Relaxed structures: MgZnO2

Hydrostatic pressure was applied to MgZnO2. The atoms and the lattice relaxed at each pressure.

MgZnO2 (R3m), relaxed in vdW-DF (SIESTA):
{"group": "R3m", "cell": {"a": 3.315, "c": 16.126}, "sites": [["Mg", "3a", 0, 0, 0.0014], ["O", "3a", 0, 0, 0.3733], ["O", "3a", 0, 0, 0.8761], ["Zn", "3a", 0, 0, 0.4992]]}

MgZnO2 (R3m), at 2 GPa, relaxed in r2SCAN (VASP):
{"group": "R3m", "cell": {"a": 3.214, "c": 15.644}, "sites": [["Mg", "3a", 0, 0, 0.0013], ["O", "3a", 0, 0, 0.3735], ["O", "3a", 0, 0, 0.876], ["Zn", "3a", 0, 0, 0.4992]]}

MgZnO2 (R3m), at 2 GPa, relaxed in vdW-DF (SIESTA):
{"group": "R3m", "cell": {"a": 3.297, "c": 16.035}, "sites": [["Mg", "3a", 0, 0, 0.9986], ["O", "3a", 0, 0, 0.1238], ["O", "3a", 0, 0, 0.6267], ["Zn", "3a", 0, 0, 0.5008]]}

MgZnO2 (R3m), at 4 GPa, relaxed in r2SCAN (VASP):
{"group": "R3m", "cell": {"a": 3.201, "c": 15.571}, "sites": [["Mg", "3a", 0, 0, 0.0013], ["O", "3a", 0, 0, 0.3734], ["O", "3a", 0, 0, 0.876], ["Zn", "3a", 0, 0, 0.4992]]}

MgZnO2 (R3m), at 4 GPa, relaxed in vdW-DF (SIESTA):
{"group": "R3m", "cell": {"a": 3.278, "c": 15.964}, "sites": [["Mg", "3a", 0, 0, 0.9987], ["O", "3a", 0, 0, 0.1238], ["O", "3a", 0, 0, 0.6267], ["Zn", "3a", 0, 0, 0.5009]]}

MgZnO2 (R3m), at 6 GPa, relaxed in r2SCAN (VASP):
{"group": "R3m", "cell": {"a": 3.188, "c": 15.5}, "sites": [["Mg", "3a", 0, 0, 0.9987], ["O", "3a", 0, 0, 0.1239], ["O", "3a", 0, 0, 0.6266], ["Zn", "3a", 0, 0, 0.5007]]}

MgZnO2 (R3m), at 6 GPa, relaxed in PBEsol (Quantum ESPRESSO):
{"group": "R3m", "cell": {"a": 3.189, "c": 15.466}, "sites": [["Mg", "3a", 0, 0, 0.9985], ["O", "3a", 0, 0, 0.1244], ["O", "3a", 0, 0, 0.6264], ["Zn", "3a", 0, 0, 0.5007]]}

MgZnO2 (R3m), at 6 GPa, relaxed in vdW-DF (SIESTA):
{"group": "R3m", "cell": {"a": 3.26, "c": 15.877}, "sites": [["Mg", "3a", 0, 0, 0.9987], ["O", "3a", 0, 0, 0.1237], ["O", "3a", 0, 0, 0.6268], ["Zn", "3a", 0, 0, 0.5008]]}
